HfAg2In (F-43m)

HfAg2In was built from ZrAg2In (F-43m) by replacing Zr by Hf.

The geometry is from r2SCAN (our DFT code, 500 eV cutoff) under symmetry constraints. Values from PBEsol (our DFT code) follow a separate relaxation.

Computing times, on virtual CPUs of a shared AMD EPYC server
Method | k-points | One run
r2SCAN (our DFT code) | 10×10×10 | 22 s on 1 CPU
PBEsol (our DFT code) | 10×10×10 | 19 s on 1 CPU
rMS-RPBEl (VASP) | 10×10×10 | not given
SCAN (VASP) | 10×10×10 | not given
HSE06 (our DFT code) | 8×8×8 | 51 s on 4 CPUs
One run is the wall time to compute the 4-atom cell from scratch, at fixed geometry with those k-points, plus any analysis of its bands, orbitals and charges, which differs between methods.

The plasma energy is the unscreened one, from the bands' slopes on the Fermi surface, which was sampled on a fine grid of its own, and not on the k-mesh. It is not the plasmon's energy, which is shifted by transitions between bands. Among metals that have been measured, Drude fits to optical data mostly come within 10% of such values for simple and noble metals. They are up to about 40% lower for transition metals and their compounds, and lower still for strongly correlated ones. Spin-orbit coupling can matter with Hf: in tests on metals with 5d elements, it lowered the plasma energy by 5% typically and 17% at most. The resistivity is only the part that phonons cause in a perfect, ordered crystal, by the Boltzmann equation with harmonic phonons and no thermal expansion. In tests, half of 74 compounds measured 1.1 to 2 times r2SCAN's value, or 1.2 to 2.1 times PBEsol's, in part from their defects. A quarter measured more, carbides often several times as much, and a few about a third less than was computed. Spin-orbit coupling is left out, and can matter with Hf: in tests with Ta, W, Re, Ir and Pt, leaving it out put the resistivity 4 to 36% low.

The crystal is cubic (F-43m). Its primitive cell in JSON:
{"lattice_angstrom": [[0.0, 3.376, 3.376], [3.376, 0.0, 3.376], [3.376, 3.376, 0.0]], "species": ["Hf", "Ag", "Ag", "In"], "fractional": [[0.5, 0.5, 0.5], [0.0, 0.0, 0.0], [0.75, 0.75, 0.75], [0.25, 0.25, 0.25]]}

Property | Method and value
Formation energy (eV/atom) | r2SCAN gives 0.026, PBEsol gives −0.018
Volume per atom (Å³) | r2SCAN gives 19.24, PBEsol gives 18.72
Resistivity from phonons at 300 K (mean over directions), in μΩ cm | PBEsol gives 33.9
Drude plasma energy (mean over directions), in eV | r2SCAN gives 4.68, PBEsol gives 4.65

It has no band gap in r2SCAN. It has none in HSE06 either.

At 0 K, PBEsol finds no imaginary vibration in a supercell of 256 atoms, though the machine-learned potential PET-OMAD-S finds it unstable, with imaginary vibration in a supercell of 32 atoms (down to 28i cm⁻¹). In r2SCAN it is unstable against its elements.